Relaxed structures: Ti2O3

Films of Ti2O3 were cut with (0001) or (10-11) faces. Each has the bulk's composition, and bare surfaces. The in-plane lattice was held at the bulk's, and all atoms relaxed.

The (10-11) surface of Ti2O3 (R-3c), 8.3 Å film, relaxed in PBEsol (Quantum ESPRESSO):
20
Lattice="5.4672 -0.0004 0 -2.3258 4.475 0 0 0 20.8282" pbc="T T F"
O 0.226 1.979 6.553
Ti 1.726 1.061 7.171
O 3.503 0.282 7.335
Ti 4.282 2.135 7.694
O -1.492 4.035 8.001
O 2.238 2.153 8.656
Ti 2.094 4.079 8.886
O -0.482 1.502 9.355
Ti 1.327 0.656 9.755
O 0.614 4.07 10.142
O 3.344 3.67 10.686
Ti -0.511 2.61 11.074
O 1.298 1.764 11.473
Ti 1.863 3.662 11.943
O 4.045 1.112 12.172
O -0.018 3.706 12.827
Ti 2.001 1.13 13.134
O 2.78 2.984 13.493
Ti -0.91 2.205 13.657
O 0.59 1.287 14.276
